Relaxed structures: CdZn2S2Se

Films of CdZn2S2Se with (11-20) faces were cut to different thicknesses. Each has the bulk's composition, and bare surfaces. Indices refer to the conventional cell of the ordered crystal (P3m1). The in-plane lattice was held at the bulk's, and all atoms relaxed.

CdZn2S2Se (P3m1), relaxed in r2SCAN (VASP):
{"group": "P3m1", "cell": {"a": 3.956, "c": 9.918}, "sites": [["Cd", "1c", "2/3", "1/3", 0.3175], ["S", "1b", "1/3", "2/3", 0.7556], ["S", "1c", "2/3", "1/3", 0.0629], ["Se", "1a", 0, 0, 0.4388], ["Zn", "1a", 0, 0, 0.6845], ["Zn", "1b", "1/3", "2/3", 0.9907]]}

The (11-20) surface of CdZn2S2Se (P3m1), 3.9 Å film, relaxed in r2SCAN (VASP):
12
Lattice="9.9183 0 0 0 6.8525 0 0 0 14.9673" pbc="T T F"
Se 5.501 5.83 6.037
S 9.09 1.42 6.5
S 2.362 3.543 6.517
Zn 3.377 5.499 7.088
Cd 6.726 0.965 7.165
Zn 0.219 3.301 7.219
Zn 0.219 6.727 7.748
Cd 6.726 4.391 7.802
Zn 3.377 2.072 7.879
S 2.362 0.117 8.451
S 9.09 4.846 8.467
Se 5.501 2.404 8.93

The (11-20) surface of CdZn2S2Se (P3m1), 3.9 Å film, relaxed in PBEsol (VASP):
12
Lattice="9.8496 0 0 0 6.8107 0 0 0 14.9673" pbc="T T F"
Se 5.466 5.8 6.044
S 9.028 1.408 6.48
S 2.343 3.518 6.497
Zn 3.351 5.459 7.106
Cd 6.687 0.964 7.174
Zn 0.211 3.283 7.224
Zn 0.211 6.688 7.744
Cd 6.687 4.369 7.793
Zn 3.351 2.053 7.861
S 2.343 0.113 8.47
S 9.028 4.813 8.487
Se 5.466 2.395 8.924

The (11-20) surface of CdZn2S2Se (P3m1), 5.9 Å film, relaxed in r2SCAN (VASP):
18
Lattice="9.9183 0 0 0 6.8525 0 0 0 16.9347" pbc="T T F"
Se 5.581 5.628 6.091
S 9.279 1.244 6.48
S 2.384 3.495 6.504
Cd 6.83 0.948 6.673
Zn 3.342 5.514 6.919
Zn 0.188 3.291 6.984
S 2.401 0.105 8.467
Zn 0.01 0.17 8.467
Se 5.544 2.342 8.467
Zn 3.082 2.405 8.467
Cd 6.484 4.791 8.467
S 9.098 4.765 8.467
Zn 0.188 3.291 9.951
Zn 3.342 5.514 10.015
Cd 6.83 0.948 10.262
S 2.384 3.495 10.431
S 9.279 1.244 10.455
Se 5.581 5.628 10.844

The (11-20) surface of CdZn2S2Se (P3m1), 5.9 Å film, relaxed in PBEsol (VASP):
18
Lattice="9.8496 0 0 0 6.8107 0 0 0 16.9347" pbc="T T F"
Se 5.553 5.591 6.098
S 9.217 1.221 6.478
S 2.371 3.474 6.498
Cd 6.787 0.939 6.711
Zn 3.325 5.485 6.939
Zn 0.185 3.259 7.001
S 2.379 0.119 8.467
Zn 0.004 0.163 8.467
Se 5.497 2.344 8.467
Zn 3.041 2.41 8.467
S 9.026 4.735 8.467
Cd 6.437 4.777 8.467
Zn 0.185 3.259 9.934
Zn 3.325 5.485 9.995
Cd 6.787 0.939 10.223
S 2.371 3.474 10.437
S 9.217 1.221 10.456
Se 5.553 5.591 10.837

The (11-20) surface of CdZn2S2Se (P3m1), 7.9 Å film, relaxed in r2SCAN (VASP):
24
Lattice="9.9183 0 0 0 6.8525 0 0 0 18.902" pbc="T T F"
Se 5.524 5.673 5.944
S 9.265 1.243 6.484
S 2.409 3.481 6.536
Cd 6.821 0.898 6.742
Zn 3.375 5.495 7.003
Zn 0.239 3.235 7.106
Cd 6.612 4.692 8.132
Zn 0.029 0.104 8.368
Zn 3.135 2.34 8.403
S 2.397 0.072 8.514
Se 5.586 2.316 8.522
S 9.159 4.713 8.535
S 9.159 1.287 10.367
S 2.397 3.498 10.388
Se 5.586 5.742 10.38
Zn 0.029 3.53 10.534
Zn 3.135 5.766 10.499
Cd 6.612 1.266 10.77
Zn 0.239 6.662 11.796
Zn 3.375 2.069 11.899
Cd 6.821 4.324 12.16
S 2.409 0.055 12.366
S 9.265 4.669 12.418
Se 5.524 2.247 12.958

The (11-20) surface of CdZn2S2Se (P3m1), 7.9 Å film, relaxed in PBEsol (VASP):
24
Lattice="9.8496 0 0 0 6.8107 0 0 0 18.902" pbc="T T F"
Se 5.492 5.647 5.951
S 9.208 1.222 6.495
S 2.4 3.455 6.532
Cd 6.785 0.886 6.795
Zn 3.356 5.461 7.023
Zn 0.241 3.211 7.123
Cd 6.561 4.67 8.129
Zn 0.018 0.1 8.389
Zn 3.102 2.332 8.408
S 2.376 0.076 8.524
Se 5.546 2.312 8.542
S 9.086 4.681 8.541
S 9.086 1.276 10.362
S 2.376 3.482 10.378
Se 5.546 5.717 10.36
Zn 0.018 3.506 10.513
Zn 3.102 5.738 10.494
Cd 6.561 1.265 10.773
Zn 0.241 6.616 11.779
Zn 3.356 2.055 11.88
Cd 6.785 4.291 12.107
S 2.4 0.05 12.37
S 9.208 4.627 12.407
Se 5.492 2.242 12.951
